Computed properties of BaSrCl4 (P4/mmm)

BaSrCl4 was derived from BaSrF4 (P4/mmm; itself made from BaF2 by substitution) by replacing F by Cl.

The geometry is from PBEsol (VASP, 520 eV cutoff) under symmetry constraints. Single-point runs followed with G0W0@PBE (VASP). Values from the machine-learned potential PET-MAD-S 1.6 and TPSS (VASP) follow a separate relaxation.

Computing times, on virtual CPUs of a shared server
Method | k-points | One run
PBEsol (VASP) | 5×5×4 | not given
TPSS (VASP) | 5×5×4 | not given
HSE06@PBE (GPAW) | 3×3×2 | 39 s on 2 CPUs
G0W0@PBE (VASP) | 2×2×2 | not given
PET-MAD-S 1.6 | n/a | under 1 s on 1 CPU
One run is the wall time to compute the 6-atom cell from scratch, at fixed geometry with those k-points, plus any analysis of its bands, orbitals and charges, which differs between methods.

The G0W0@PBE gap is rough, as its k-mesh is coarse.

data_BaSrCl4
_symmetry_space_group_name_H-M 'P4/mmm'
_symmetry_Int_Tables_number 123
_cell_length_a 5.006
_cell_length_b 5.006
_cell_length_c 7.129
_cell_angle_alpha 90
_cell_angle_beta 90
_cell_angle_gamma 90
loop_
_atom_site_label
_atom_site_fract_x
_atom_site_fract_y
_atom_site_fract_z
Cl1 0 0.5 0.2388
Sr1 0 0 0
Ba1 0.5 0.5 0.5

Ba has 8 Cl at 3.12 Å; Sr has 8 Cl at 3.03 Å.

Property | Method and value
Band gap (eV) | PBEsol gives 5.01, G0W0@PBE gives 7.53, TPSS gives 5.51
Formation energy (eV/atom) | PBEsol gives −2.573, PET-MAD-S 1.6 gives −2.924, TPSS gives −2.595
Volume per atom (Å³) | PBEsol gives 29.78, PET-MAD-S 1.6 gives 30.65, TPSS gives 31.29
Mean static permittivity | PBEsol gives 7.8
Bulk modulus (GPa) | PBEsol gives 36, PET-MAD-S 1.6 gives 35
Long-wavelength refractive index | PBEsol gives 1.74
Shear modulus (GPa) | PBEsol gives 13, PET-MAD-S 1.6 gives 14
Debye temperature from elasticity (K) | PBEsol gives 214, PET-MAD-S 1.6 gives 216

In PBEsol the gap is nearly direct; the valence edge is mainly Cl p; the conduction edge is mainly Ba d and Sr s.

At 0 K, PBEsol finds no imaginary vibration at the zone centre.